Relaxed structures: YbCoO3

Films of YbCoO3 were cut with (001) or (100) faces. Each has the bulk's composition, and bare surfaces. The in-plane lattice was held at the bulk's, and all atoms relaxed.

YbCoO3 (Pnma), relaxed in r2SCAN (VASP):
{"group": "Pnma", "cell": {"a": 5.405, "b": 7.257, "c": 5.033}, "sites": [["Co", "4a", 0, 0, 0], ["O", "4c", 0.0342, 0.75, 0.1106], ["O", "8d", 0.1957, 0.5543, 0.6878], ["Yb", "4c", 0.0782, 0.25, 0.4768]]}

YbCoO3 (Pnma), relaxed in PBEsol (VASP):
{"group": "Pnma", "cell": {"a": 5.417, "b": 7.203, "c": 4.98}, "sites": [["Co", "4a", 0, 0, 0], ["O", "4c", 0.0335, 0.75, 0.1115], ["O", "8d", 0.1949, 0.5538, 0.685], ["Yb", "4c", 0.0823, 0.25, 0.4738]]}

The (001) surface of YbCoO3 (Pnma), 10.0 Å film, relaxed in r2SCAN (VASP):
40
Lattice="5.4057 0 0 0 7.2554 0 0 0 22.3135" pbc="T T F"
O 1.776 0.177 6.561
O 1.776 3.45 6.561
O 0.148 5.442 6.932
Yb 2.933 1.814 7.306
Yb 2.31 5.442 7.384
Co 0.173 3.656 7.468
Co 0.173 7.227 7.468
O 5.164 1.814 7.725
O 3.786 4.008 8.335
O 3.786 6.875 8.335
O 1.031 4.004 9.045
O 1.031 6.879 9.045
O 2.459 1.814 9.342
Yb 4.922 5.442 9.756
Co 2.687 3.631 9.897
Co 2.687 7.252 9.897
Yb 0.342 1.814 9.969
O 2.861 5.442 10.475
O 4.303 0.42 10.857
O 4.303 3.207 10.857
O 1.6 0.42 11.457
O 1.6 3.207 11.457
O 0.159 5.442 11.839
Yb 3.045 1.814 12.345
Co 5.39 3.631 12.416
Co 5.39 7.252 12.416
Yb 2.219 5.442 12.557
O 5.162 1.814 12.971
O 3.734 4.004 13.269
O 3.734 6.879 13.269
O 1.083 4.008 13.978
O 1.083 6.875 13.978
O 2.461 1.814 14.588
Co 2.876 3.656 14.845
Co 2.876 7.227 14.845
Yb 5.013 5.442 14.93
Yb 0.23 1.814 15.007
O 2.851 5.442 15.381
O 4.479 0.177 15.753
O 4.479 3.45 15.753

The (001) surface of YbCoO3 (Pnma), 10.0 Å film, relaxed in PBEsol (VASP):
40
Lattice="5.4169 0 0 0 7.203 0 0 0 22.3135" pbc="T T F"
O 1.749 0.175 6.618
O 1.749 3.427 6.618
O 0.126 5.402 6.997
Yb 2.948 1.801 7.324
Co 0.158 3.623 7.535
Yb 2.279 5.402 7.459
Co 0.158 7.182 7.535
O 5.161 1.801 7.752
O 3.793 3.965 8.337
O 3.793 6.84 8.337
O 1.054 3.981 9.092
O 1.054 6.824 9.092
O 2.476 1.801 9.352
Yb 4.923 5.402 9.754
Co 2.704 3.606 9.908
Co 2.704 7.199 9.908
Yb 0.378 1.801 9.995
O 2.885 5.402 10.491
O 4.33 0.415 10.846
O 4.33 3.186 10.846
O 1.622 0.415 11.468
O 1.622 3.186 11.468
O 0.177 5.402 11.823
Yb 3.087 1.801 12.318
Co 5.413 3.606 12.405
Co 5.413 7.199 12.405
Yb 2.215 5.402 12.559
O 5.184 1.801 12.962
O 3.762 3.981 13.221
O 3.762 6.824 13.221
O 1.085 3.965 13.977
O 1.085 6.84 13.977
O 2.453 1.801 14.561
Co 2.866 3.623 14.779
Co 2.866 7.182 14.779
Yb 4.988 5.402 14.855
Yb 0.24 1.801 14.99
O 2.834 5.402 15.317
O 4.458 0.175 15.695
O 4.458 3.427 15.695

The (100) surface of YbCoO3 (Pnma), 10.8 Å film, relaxed in r2SCAN (VASP):
40
Lattice="7.2554 0 0 0 5.0334 0 0 0 23.2377" pbc="T T F"
O 3.797 4.208 6.658
O 7.087 4.208 6.658
O 5.442 2.099 7.343
Yb 1.814 4.944 7.266
Co 3.73 2.664 7.649
Co 7.153 2.664 7.649
O 1.814 2.881 7.647
Yb 5.442 5.008 7.831
O 0.377 0.959 8.632
O 3.251 0.959 8.632
O 4.001 3.409 9.295
O 6.883 3.409 9.295
Yb 1.814 2.325 9.831
O 5.442 0.537 10.01
Co 3.643 5.015 10.237
Co 7.24 5.015 10.237
O 1.814 4.449 10.37
Yb 5.442 2.577 10.747
O 0.392 1.534 11.33
O 3.236 1.534 11.33
O 4.02 4.051 11.908
O 6.864 4.051 11.908
Yb 1.814 0.06 12.49
O 5.442 1.932 12.868
Co 0.015 2.498 13.001
Co 3.612 2.498 13.001
O 1.814 3.054 13.228
Yb 5.442 4.842 13.407
O 0.373 0.893 13.942
O 3.255 0.893 13.942
O 4.005 3.476 14.606
O 6.879 3.476 14.606
Yb 1.814 2.492 15.407
Co 0.102 0.148 15.588
Co 3.525 0.148 15.588
O 5.442 0.364 15.591
O 1.814 4.615 15.895
Yb 5.442 2.427 15.972
O 0.169 1.691 16.58
O 3.459 1.691 16.58

The (100) surface of YbCoO3 (Pnma), 10.8 Å film, relaxed in PBEsol (VASP):
40
Lattice="7.203 0 0 0 4.9796 0 0 0 23.2377" pbc="T T F"
O 3.769 4.152 6.64
O 7.035 4.152 6.64
Yb 1.801 4.908 7.228
O 5.402 2.075 7.321
Co 3.712 2.63 7.643
Co 7.092 2.63 7.643
O 1.801 2.824 7.599
Yb 5.402 4.939 7.842
O 0.362 0.937 8.614
O 3.239 0.937 8.614
O 3.964 3.368 9.309
O 6.84 3.368 9.309
Yb 1.801 2.295 9.798
O 5.402 0.55 9.997
Co 3.623 4.967 10.228
Co 7.181 4.967 10.228
O 1.801 4.404 10.347
Yb 5.402 2.57 10.782
O 0.387 1.542 11.325
O 3.215 1.542 11.325
O 3.988 4.032 11.913
O 6.816 4.032 11.913
Yb 1.801 0.08 12.456
O 5.402 1.914 12.891
Co 0.022 2.477 13.01
Co 3.58 2.477 13.01
O 1.801 3.04 13.241
Yb 5.402 4.784 13.44
O 0.363 0.878 13.929
O 3.239 0.878 13.929
O 3.964 3.427 14.624
O 6.841 3.427 14.624
Yb 1.801 2.449 15.395
Co 0.111 0.14 15.595
Co 3.491 0.14 15.595
O 5.402 0.334 15.639
O 1.801 4.565 15.916
Yb 5.402 2.418 16.009
O 0.168 1.662 16.598
O 3.434 1.662 16.598
